Relaxed structures: In2AlAs2Sb

In In2AlAs2Sb, a fraction x of the Al atoms was replaced by Ga. Every composition used one cell of 12 atoms with 2 of these sites, and the atoms and the lattice relaxed.

In2AlAs2Sb (C2/m), relaxed in PBEsol:
{"group": "C2/m", "cell": {"a": 6.78, "b": 3.915, "c": 10.223, "beta": 90.0}, "sites": [["Al", "2a", 0, 0, 0], ["As", "4i", 0.1664, 0.5, 0.8633], ["In", "4i", 0.1667, 0.5, 0.2996], ["Sb", "2c", 0, 0, 0.5]]}

In2AlAs2Sb (C2/m), relaxed in r2SCAN:
{"group": "C2/m", "cell": {"a": 6.837, "b": 3.942, "c": 10.249, "beta": 90.07}, "sites": [["Al", "2a", 0, 0, 0], ["As", "4i", 0.1663, 0.5, 0.862], ["In", "4i", 0.1669, 0.5, 0.3003], ["Sb", "2c", 0, 0, 0.5]]}

In4AlGaAs4Sb2 (C2/m), relaxed in r2SCAN:
{"group": "C2/m", "cell": {"a": 21.56, "b": 3.958, "c": 6.864, "beta": 108.48}, "sites": [["Al", "2d", 0, 0.5, 0.5], ["As", "4i", 0.0702, 0, 0.7311], ["As", "4i", 0.0707, 0.5, 0.2408], ["Ga", "2a", 0, 0, 0], ["In", "4i", 0.1494, 0.5, 0.9828], ["In", "4i", 0.1508, 0, 0.4836], ["Sb", "4i", 0.2497, 0, 0.2495]]}

In2GaAs2Sb (C2/m), relaxed in PBEsol:
{"group": "C2/m", "cell": {"a": 6.816, "b": 3.96, "c": 10.134, "beta": 90.24}, "sites": [["As", "4i", 0.1666, 0.5, 0.1417], ["Ga", "2a", 0, 0, 0], ["In", "4i", 0.1663, 0.5, 0.6995], ["Sb", "2c", 0, 0, 0.5]]}

In2GaAs2Sb (C2/m), relaxed in r2SCAN:
{"group": "C2/m", "cell": {"a": 6.878, "b": 3.982, "c": 10.2, "beta": 90.07}, "sites": [["As", "4i", 0.1658, 0.5, 0.1438], ["Ga", "2a", 0, 0, 0], ["In", "4i", 0.1668, 0.5, 0.6995], ["Sb", "2c", 0, 0, 0.5]]}
